Relaxed structures: WO3

In WO3, one O atom in 24 was replaced by N, F or P. All runs used one cell of 32 atoms, in which the atoms and the lattice relaxed.

N substituting for O in WO3 (Pm-3m), 1 in 24, spin-polarized, relaxed in PBE (Quantum ESPRESSO):
{"group": "P4/mmm", "cell": {"a": 7.649, "c": 7.676}, "sites": [["N", "1a", 0, 0, 0], ["O", "1b", 0, 0, 0.5], ["O", "1c", 0.5, 0.5, 0], ["O", "1d", 0.5, 0.5, 0.5], ["O", "2e", 0, 0.5, 0.5], ["O", "2f", 0, 0.5, 0], ["O", "8s", 0, 0.2508, 0.2499], ["O", "8t", 0.25, 0.5, 0.25], ["W", "2g", 0, 0, 0.2514], ["W", "2h", 0.5, 0.5, 0.25], ["W", "4i", 0, 0.5, 0.2499]]}

F substituting for O in WO3 (Pm-3m), 1 in 24, relaxed in PBE (Quantum ESPRESSO):
{"group": "P4/mmm", "cell": {"a": 7.632, "c": 7.693}, "sites": [["F", "1a", 0, 0, 0], ["O", "1b", 0, 0, 0.5], ["O", "1c", 0.5, 0.5, 0], ["O", "1d", 0.5, 0.5, 0.5], ["O", "2e", 0, 0.5, 0.5], ["O", "2f", 0, 0.5, 0], ["O", "8s", 0, 0.2473, 0.2487], ["O", "8t", 0.2493, 0.5, 0.2499], ["W", "2g", 0, 0, 0.2615], ["W", "2h", 0.5, 0.5, 0.25], ["W", "4i", 0, 0.5, 0.2496]]}
